Monoclinic Ba2CoN2 from first principles

The starting structure is a calculated one from the Alexandria database (agm002290572).

The geometry is from PBEsol (our DFT code, 420 eV cutoff) under symmetry constraints. Single-point runs followed with the hybrid HSE06 (our DFT code). Values from the machine-learned potential MACE-MPA-0 and r2SCAN (our DFT code) follow a separate relaxation.

Computing times, on virtual CPUs of a shared AMD EPYC server
Method | k-points | One run
PBEsol (our DFT code) | 7×7×6 | 75 s on 2 CPUs
r2SCAN (our DFT code) | 7×7×6 | 65 s on 2 CPUs
HISS (our DFT code) | 4×4×3 | 2.5 min on 2 CPUs
HSE06 (our DFT code) | 7×7×6 | 83 s on 16 CPUs
HSE06 (VASP) | 4×4×3 | not given
MACE-MPA-0 | n/a | under 1 s on 1 CPU
PBEsol+DMFT (w2dynamics) | 8×8×8 | not given
One run is the wall time to compute the 10-atom cell from scratch, at fixed geometry with those k-points, plus any analysis of its bands, orbitals and charges, which differs between methods. DMFT's k-points and times are for primitive cells, which can have fewer atoms, and one run covers its bands and all the iterations of its loop.

HSE06 tends to make a metal's bands too wide and its moments too large, so a GGA is often nearer to measurement. The density of states is a broadened average over interpolated bands, and can be 20% or more from the value at the Fermi level itself. The spins were started parallel, and another order may lie lower.

The crystal is monoclinic (C2/m). Its primitive cell in POSCAR format:
Ba2CoN2
1.0
5.7901 -2.7987 0.1543
5.7901 2.7987 0.1543
-4.8348 0 5.8629
N Co Ba
4 2 4
Direct
0.1896 0.1896 0.1107
0.8104 0.8104 0.8893
0.4793 0.4793 0.6658
0.5207 0.5207 0.3342
0.3779 0.3779 0.3674
0.6221 0.6221 0.6326
0.0662 0.0662 0.3026
0.9338 0.9338 0.6974
0.3084 0.3084 0.9005
0.6916 0.6916 0.0995

At 0 K, PBEsol finds no imaginary vibration at the zone centre.

Property | PBEsol | HSE06 | MACE-MPA-0 | r2SCAN
Formation energy (eV/atom) | −0.531 | n/a | −0.415 | −0.532
Spin moment per atom (μB) | 0.21 | 0.40 | n/a | 0.24
Volume per atom (Å³) | 19.42 | n/a | 21.64 | 20.32
Bulk modulus (GPa) | 44 | n/a | 33 | n/a
Density of states at E_F (states/eV per atom) | 0.48 | 0.17 | n/a | 0.39
Shear modulus (GPa) | 20 | n/a | 13 | n/a
Debye temperature from elasticity (K) | 221 | n/a | 184 | n/a
Highest phonon at Γ (cm⁻¹) | 695 | n/a | 513 | n/a

It has no band gap in PBEsol, and the states at the Fermi level are mainly Co d and N p. It has none in HSE06 either. Dynamical mean-field theory (PBEsol+DMFT in w2dynamics; U = 8.1 eV and J = 0.88 eV on Co d; a static U of 6 eV on N p) describes the paramagnet at 600 K. Such results depend on U and J, and some true Mott insulators stay metals. The paramagnet is a metal whose quasiparticles are damped, so its mass enhancement is rough. It has a mass enhancement of 2.7 and unscreened d moments of up to 0.9 μB.